Computed properties of Ir2Co2PbGeO12 (P31m)

This crystal was modelled from IrCoPbO6 (P312) by rearranging the Co and Ir atoms into a pattern of space group P-31m, then replacing 50% of the Pb by Ge in an ordered pattern. Under r2SCAN, the cell relaxed in another spin state than its last run found. The relaxed state has a net moment of 1.4 μB per cell, against 3.9, and lies 0.046 eV per cell higher. The last r2SCAN run on this cell left a force of 0.17 eV/Å and a stress of 1.1 GPa, so it isn't at rest in the electronic state that this run found.

Method
r2SCAN: meta-GGA DFT (VASP), gave the structure
PBEsol: plane-wave DFT (Quantum ESPRESSO), relaxed for itself

Computing times, on virtual CPUs of a shared Intel Xeon server
Method | k-points | One run
r2SCAN (VASP) | 7×7×3 | not given
r2SCAN (GPAW) | 7×7×3 | 1.7 h on 8 CPUs
PBEsol (Quantum ESPRESSO) | 7×7×3 | not given
MS1 (VASP) | 7×7×3 | not given
HSE06 (VASP) | 4×4×2 | not given
One run is the wall time to compute the 18-atom cell from scratch, at fixed geometry with those k-points, plus any analysis of its bands, orbitals and charges, which differs between methods.

r2SCAN tends to overstate a metal's moments. r2SCAN often misses the gap of magnetic compounds like this one. The spins were started parallel, and another order may lie lower.

Structure
The crystal is trigonal (P31m). Its primitive cell in extended XYZ format, in Å:
18
Lattice="4.9174 0 0 -2.4587 4.2586 0 0 0 8.9182" pbc="T T T"
O -0.771 1.429 1.118
O -0.832 1.535 5.69
O 1.688 2.876 1.118
O 1.626 2.77 5.69
O 1.663 0.023 1.118
O 1.786 0.023 5.69
O 2.983 0.023 3.139
O 3.377 0.023 7.944
O 1.028 1.733 3.139
O 0.831 1.392 7.944
O -1.431 2.572 3.139
O -1.628 2.913 7.944
Co 0.04 2.862 2.077
Co 2.499 1.443 2.077
Ir 0.04 2.862 6.834
Ir 2.499 1.443 6.834
Ge 0.04 0.023 0.206
Pb 0.04 0.023 4.107

Stability
At 0 K, the machine-learned potential MACE-MPA-0 finds no imaginary vibration in a supercell of 72 atoms. Its r2SCAN energy of mixing from IrCoPbO6 and IrCoGeO6 in the P-31m structure is −9 meV/atom.

Properties
Property | Method and value
Formation energy (eV/atom) | r2SCAN gives −1.053
Spin moment per atom (μB) | r2SCAN gives 0.21, PBEsol gives 0.02
Volume per atom (Å³) | r2SCAN gives 10.38

It has no band gap in r2SCAN, and the states at the Fermi level are mainly Co d, O p and Ir d. In GPAW, r2SCAN converged to another spin state. The machine-learned potential MACE-MPA-0 disagrees on the volume per atom, giving 11.23 Å³.